Relaxed structures: PtSnSe

Films of PtSnSe with (001) faces were cut to different thicknesses. Each has the bulk's composition, and bare surfaces. Indices refer to the conventional cell of the ordered crystal (P213). The in-plane lattice was held at the bulk's, and all atoms relaxed.

The (001) surface of PtSnSe (P213), 6.4 Å film, relaxed in PBE (GPAW):
12
Lattice="6.3617 0 0 0 6.3617 0 0 0 17.7504" pbc="T T F"
Se 5.162 0.82 6.63
Se 1.981 2.361 6.63
Pt 2.869 0.131 7.354
Pt 6.05 3.05 7.354
Sn 3.678 4.04 7.802
Sn 0.498 5.503 7.802
Sn 2.683 0.859 9.948
Sn 5.864 2.322 9.948
Pt 3.493 3.311 10.396
Pt 0.312 6.231 10.396
Se 1.2 4.001 11.12
Se 4.381 5.542 11.12

The (001) surface of PtSnSe (P213), 9.5 Å film, relaxed in PBE (GPAW):
18
Lattice="6.3617 0 0 0 6.3617 0 0 0 20.9336" pbc="T T F"
Se 5.414 1.359 6.499
Pt 3.074 0.685 7.115
Sn 4.04 4.706 7.057
Pt 6.304 3.517 7.41
Sn 0.769 6.024 7.79
Se 2.305 2.843 7.942
Sn 5.666 2.363 9.799
Se 4.155 5.494 9.801
Pt 0.115 6.325 10.419
Pt 3.296 3.218 10.515
Sn 2.485 0.817 11.135
Se 0.975 4.048 11.133
Se 5.486 0.338 12.992
Sn 3.95 3.519 13.143
Pt 3.123 6.026 13.524
Pt 6.254 2.496 13.819
Sn 0.859 4.836 13.877
Se 2.233 1.822 14.435

The (001) surface of PtSnSe (P213), 12.7 Å film, relaxed in PBE (GPAW):
24
Lattice="6.3617 0 0 0 6.3617 0 0 0 24.1168" pbc="T T F"
Se 5.346 1.081 6.519
Sn 3.975 4.444 7.042
Pt 2.997 0.419 7.138
Pt 6.235 3.256 7.403
Sn 0.697 5.753 7.856
Se 2.236 2.58 7.964
Sn 5.54 2.093 9.739
Se 4.05 5.258 9.796
Pt 3.144 2.966 10.482
Pt 0.018 6.073 10.476
Sn 2.41 0.535 11.188
Se 0.78 3.712 11.204
Se 5.582 0.531 12.913
Sn 3.951 3.716 12.929
Pt 6.344 2.892 13.641
Pt 3.218 6.147 13.635
Se 2.312 2.078 14.321
Sn 0.821 5.273 14.378
Se 4.126 5.761 16.153
Sn 5.665 2.572 16.261
Pt 0.127 0.075 16.714
Pt 3.364 3.6 16.979
Sn 2.387 1.264 17.075
Se 1.015 4.262 17.598
